Relaxed structures: ScV2B6

The Sc and V atoms of ScV2B6 were arranged in different patterns on the sites that they share. All patterns used one cell of 18 atoms with 6 of these sites, and the atoms and the lattice relaxed.

ScV2B6 (P6/mmm), P6/mmm order with 50% unlike pairs, relaxed in r2SCAN (our DFT code):
{"group": "P6/mmm", "cell": {"a": 5.239, "c": 3.182}, "sites": [["B", "6k", 0, 0.3379, 0.5], ["Sc", "1a", 0, 0, 0], ["V", "2c", "1/3", "2/3", 0]]}

ScV2B6 (P6/mmm), P6/mmm order with 50% unlike pairs, relaxed in PBEsol (our DFT code):
{"group": "P6/mmm", "cell": {"a": 5.226, "c": 3.143}, "sites": [["B", "6k", 0, 0.3377, 0.5], ["Sc", "1a", 0, 0, 0], ["V", "2c", "1/3", "2/3", 0]]}

ScV2B6 (P6/mmm), P6/mmm order with 50% unlike pairs, relaxed in AM05 (VASP):
{"group": "P6/mmm", "cell": {"a": 5.23, "c": 3.137}, "sites": [["B", "6k", 0, 0.3377, 0.5], ["Sc", "1a", 0, 0, 0], ["V", "2c", "1/3", "2/3", 0]]}

ScV2B6 (P6/mmm), P6/mmm order with 50% unlike pairs, relaxed in OFR2 (VASP):
{"group": "P6/mmm", "cell": {"a": 5.247, "c": 3.174}, "sites": [["B", "6k", 0, 0.3379, 0.5], ["Sc", "1a", 0, 0, 0], ["V", "2c", "1/3", "2/3", 0]]}

ScV2B6 (P63/mmc), relaxed in PBEsol (our DFT code):
{"group": "P6_3/mmc", "cell": {"a": 5.221, "c": 6.295}, "sites": [["B", "12i", 0, 0.3304, 0], ["Sc", "2d", "1/3", "2/3", 0.75], ["V", "2b", 0, 0, 0.25], ["V", "2c", "1/3", "2/3", 0.25]]}

ScV2B6 (P63/mmc), relaxed in AM05 (VASP):
{"group": "P6_3/mmc", "cell": {"a": 5.225, "c": 6.281}, "sites": [["B", "12i", 0, 0.3305, 0], ["Sc", "2d", "1/3", "2/3", 0.75], ["V", "2b", 0, 0, 0.25], ["V", "2c", "1/3", "2/3", 0.25]]}

ScV2B6 (P63/mmc), relaxed in OFR2 (VASP):
{"group": "P6_3/mmc", "cell": {"a": 5.24, "c": 6.362}, "sites": [["B", "12i", 0, 0.3302, 0], ["Sc", "2d", "1/3", "2/3", 0.75], ["V", "2b", 0, 0, 0.25], ["V", "2c", "1/3", "2/3", 0.25]]}

ScV2B6 (P6/mmm), P6/mmm order with 42% unlike pairs, relaxed in r2SCAN (our DFT code):
{"group": "P6/mmm", "cell": {"a": 5.222, "c": 6.413}, "sites": [["B", "12n", 0, 0.3319, 0.2635], ["Sc", "2c", "1/3", "2/3", 0], ["V", "1a", 0, 0, 0], ["V", "1b", 0, 0, 0.5], ["V", "2d", "1/3", "2/3", 0.5]]}

ScV2B6 (P6/mmm), P6/mmm order with 42% unlike pairs, relaxed in PBEsol (our DFT code):
{"group": "P6/mmm", "cell": {"a": 5.211, "c": 6.333}, "sites": [["B", "12n", 0, 0.3318, 0.2628], ["Sc", "2c", "1/3", "2/3", 0], ["V", "1a", 0, 0, 0], ["V", "1b", 0, 0, 0.5], ["V", "2d", "1/3", "2/3", 0.5]]}

ScV2B6 (P6/mmm), P6/mmm order with 42% unlike pairs, relaxed in AM05 (VASP):
{"group": "P6/mmm", "cell": {"a": 5.215, "c": 6.321}, "sites": [["B", "12n", 0, 0.3319, 0.263], ["Sc", "2c", "1/3", "2/3", 0], ["V", "1a", 0, 0, 0], ["V", "1b", 0, 0, 0.5], ["V", "2d", "1/3", "2/3", 0.5]]}

ScV2B6 (P6/mmm), P6/mmm order with 42% unlike pairs, relaxed in OFR2 (VASP):
{"group": "P6/mmm", "cell": {"a": 5.23, "c": 6.395}, "sites": [["B", "12n", 0, 0.3319, 0.2634], ["Sc", "2c", "1/3", "2/3", 0], ["V", "1a", 0, 0, 0], ["V", "1b", 0, 0, 0.5], ["V", "2d", "1/3", "2/3", 0.5]]}
